Crystal record: Pd2CoNiSb8 (P-1)

Pd2CoNiSb8 was derived from PdNiSb4 (P21/c) by replacing 50% of the Ni by Co in an ordered pattern.

Method
The geometry is from r2SCAN (our DFT code, 500 eV cutoff) under symmetry constraints. Values from the hybrid HSE06 (our DFT code), PBEsol (VASP) and the machine-learned potential MACE-MPA-0 follow a separate relaxation.

Computing times, on virtual CPUs of a shared AMD EPYC server
Method | k-points | One run
r2SCAN (our DFT code) | 5×5×5 | 98 s on 2 CPUs
r2SCAN (GPAW) | 5×5×5 | not given
PBEsol (VASP) | 5×5×5 | not given
r2SCAN+rVV10 (our DFT code) | 5×5×5 | 75 s on 2 CPUs
HSE06 (our DFT code) | 5×5×5 | 93 s on 8 CPUs
MACE-MPA-0 | n/a | under 1 s on 1 CPU
PBEsol+DMFT (w2dynamics) | 6×6×6 | not given
One run is the wall time to compute the 12-atom cell from scratch, at fixed geometry with those k-points, plus any analysis of its bands, orbitals and charges, which differs between methods. DMFT's k-points and times are for primitive cells, which can have fewer atoms, and one run covers its bands and all the iterations of its loop.

The properties listed below are for a state with no moment on Co or Ni. HSE06 tends to make a metal's bands too wide and its moments too large, so a GGA is often nearer to measurement. The density of states is a broadened average over interpolated bands, and can be 20% or more from the value at the Fermi level itself.

Structure
The crystal is triclinic, P-1 (No. 2), with a = 6.347 Å, b = 6.404 Å, c = 6.411 Å, α = 89.8°, β = 88.6°, γ = 89.8°. Its sites are Co 1a (0, 0, 0); Ni 1e (1/2, 1/2, 0); Pd 1f (1/2, 0, 1/2), 1g (0, 1/2, 1/2); Sb 2i (0.361, 0.871, 0.121), 2i (0.134, 0.363, 0.882), 2i (0.384, 0.376, 0.361), 2i (0.888, 0.124, 0.357).

Stability
At 0 K, MACE-MPA-0 finds no imaginary vibration at the zone centre.

Properties
Formation energy (eV/atom): r2SCAN gives −0.206, HSE06 gives −0.278, PBEsol gives −0.275, MACE-MPA-0 gives −0.244
Volume per atom (Å³): r2SCAN gives 21.71, HSE06 gives 21.30, PBEsol gives 21.10, MACE-MPA-0 gives 21.93
Bulk modulus (GPa): MACE-MPA-0 gives 86
Density of states within 0.4 eV of E_F (states/eV per atom): r2SCAN gives 0.42, HSE06 gives 0.33, PBEsol gives 0.46

It has no band gap in r2SCAN. It has none in HSE06 either. GAM in the program VASP disagrees on the formation energy, giving 0.027 eV/atom. Dynamical mean-field theory (PBEsol+DMFT in w2dynamics; U = 7.3 eV and J = 0.88 eV on Co d; U = 8.5 eV and J = 0.93 eV on Ni d; U = 5.1 eV and J = 0.7 eV on Pd d; a static U of 2 eV on Sb p) describes the paramagnet at 600 K. Such results depend on U and J, and some true Mott insulators stay metals. The paramagnet is a Fermi liquid. It has a mass enhancement of 1.1 and no large unscreened d moment.